Crystal record: B7N2P4As (R3m)

This crystal was built from Ga7N2P4As (R3m; itself made from GaP by substitution) by replacing Ga by B.

Method
We optimised the atoms and lattice with plane-wave r2SCAN in our DFT code, keeping the symmetry. For comparison we relaxed it with the hybrid HSE06 (our DFT code) and PBEsol (our DFT code).

Computing times, on virtual CPUs of a shared AMD EPYC server
Method | k-points | One run
r2SCAN (our DFT code) | 9×9×9 | 2 min on 1 CPU
PBEsol (our DFT code) | 9×9×9 | 66 s on 1 CPU
OFR2 (VASP) | 9×9×9 | not given
r2SCAN+rVV10 (our DFT code) | 9×9×9 | 50 s on 1 CPU
HSE06 (our DFT code) | 5×5×5 | 55 s on 2 CPUs
One run is the wall time to compute the 14-atom cell from scratch, at fixed geometry with those k-points, plus any analysis of its bands, orbitals and charges, which differs between methods. Semilocal runs correct the energies, forces and stresses of HSE06 (our DFT code) for a coarse k-mesh, and a single run's time leaves them out.

A machine-learned potential finds that this structure, once disturbed, distorts and gains at least 160 meV per atom. The formation energy's elemental references include orthorhombic P. The HSE06 k-mesh is coarse, which can put its gap about 0.1 eV off.

Structure
Trigonal, R3m (No. 160, hexagonal axes), with a = 3.088 Å, c = 52.751 Å
N 3a (0, 0, 0.4640), 3a (0, 0, 0.6039)
P 3a (0, 0, 0.0371), 3a (0, 0, 0.7537), 3a (0, 0, 0.1771), 3a (0, 0, 0.8936)
B 3a (0, 0, 0.0004), 3a (0, 0, 0.7166), 3a (0, 0, 0.4340), 3a (0, 0, 0.1402), 3a (0, 0, 0.8565), 3a (0, 0, 0.5739), 3a (0, 0, 0.2801)
As 3a (0, 0, 0.3189)

Properties
Band gap (eV): r2SCAN gives 0.72, HSE06 gives 1.42, PBEsol gives 0.50
Formation energy (eV/atom): r2SCAN gives −0.214, HSE06 gives −0.200, PBEsol gives −0.208
Volume per atom (Å³): r2SCAN gives 10.37, HSE06 gives 10.25, PBEsol gives 10.26
Bulk modulus (GPa): PBEsol gives 186

In r2SCAN the gap is direct; the conduction edge is mainly B s and N s. The hybrid r2SCANh in our DFT code has no result, as its electronic state failed the program's own checks.

Stability
At 0 K, r2SCAN finds no imaginary vibration at the zone centre, though the machine-learned potential PET-OMat-S finds it unstable, with imaginary vibration in a supercell of 56 atoms (down to 178i cm⁻¹).